Relaxed structures: Li2TaNbO6

In Li2TaNbO6 at 6 GPa, every O atom was replaced by S or Se. Each began in the structure of Li2TaNbO6, and the atoms and the lattice relaxed at 6 GPa within its symmetry.

Li2TaNbS6 (P4/m), at 6 GPa, relaxed in PBE (VASP):
{"group": "P4/m", "cell": {"a": 6.247, "c": 4.737}, "sites": [["Li", "2f", 0, 0.5, 0.5], ["Nb", "1a", 0, 0, 0], ["S", "1b", 0, 0, 0.5], ["S", "1d", 0.5, 0.5, 0.5], ["S", "4j", 0.1438, 0.357, 0], ["Ta", "1c", 0.5, 0.5, 0]]}

Li2TaNbSe6 (P4/m), at 6 GPa, relaxed in PBE (VASP):
{"group": "P4/m", "cell": {"a": 6.59, "c": 4.953}, "sites": [["Li", "2f", 0, 0.5, 0.5], ["Nb", "1a", 0, 0, 0], ["Se", "1b", 0, 0, 0.5], ["Se", "1d", 0.5, 0.5, 0.5], ["Se", "4j", 0.1468, 0.3541, 0], ["Ta", "1c", 0.5, 0.5, 0]]}
